Crystal record: Ag2GaBSe3S (P1)

This crystal was modelled from Ag2GaBS4 (I-4) by replacing 75% of the S by Se in an ordered pattern.

We optimised the atoms and lattice with plane-wave r2SCAN. For comparison we relaxed it with the hybrid HSE06 and PBEsol.

Computing times, on virtual CPUs of a shared Intel Xeon server
Method | k-points | One run
r2SCAN | 6×6×6 | 6.3 min on 2 CPUs
PBEsol | 6×6×6 | 3.1 min on 2 CPUs
r2SCAN+D3(BJ) | 6×6×6 | 2.2 min on 2 CPUs
HSE06 | 3×3×3 | 3.4 min on 1 CPU
One run is the wall time to compute the 8-atom cell from scratch, at fixed geometry with those k-points, plus any analysis of its bands, orbitals and charges, which differs between methods. Semilocal runs correct the energies, forces and stresses of HSE06 for a coarse k-mesh, and a single run's time leaves them out.

The formation energy's elemental references include the S8 molecule. The HSE06 k-mesh is coarse, which can put its gap about 0.05 eV off.

Band gap (eV): r2SCAN gives 1.56, HSE06 gives 2.11, PBEsol gives 1.07
Formation energy (eV/atom): r2SCAN gives −0.376, HSE06 gives −0.393, PBEsol gives −0.282
Volume per atom (Å³): r2SCAN gives 21.01, HSE06 gives 21.22, PBEsol gives 20.39
Mean static permittivity: r2SCAN gives 10.5
Harmonic-mean electron mass (m_e): r2SCAN gives 0.158, HSE06 gives 0.159

In r2SCAN the gap is indirect; the valence edge is mainly Se p and Ag d; the conduction edge is mainly Ag s and Se s.

At 0 K, r2SCAN finds no imaginary vibration at the zone centre.

data_Ag2GaBSe3S
_symmetry_space_group_name_H-M 'P1'
_symmetry_Int_Tables_number 1
_cell_length_a 5.73
_cell_length_b 5.906
_cell_length_c 6.441
_cell_angle_alpha 117.13
_cell_angle_beta 116.26
_cell_angle_gamma 90.2
loop_
_atom_site_label
_atom_site_fract_x
_atom_site_fract_y
_atom_site_fract_z
B1 0.7481 0.248 0.5069
Se1 0.4306 0.3315 0.2506
Se2 0.084 0.5643 0.7301
Se3 0.8501 0.9149 0.2953
S1 0.638 0.1902 0.724
Ga1 0.5049 0.5041 0.0021
Ag1 0.9418 0.9922 0.9698
Ag2 0.3025 0.7548 0.5212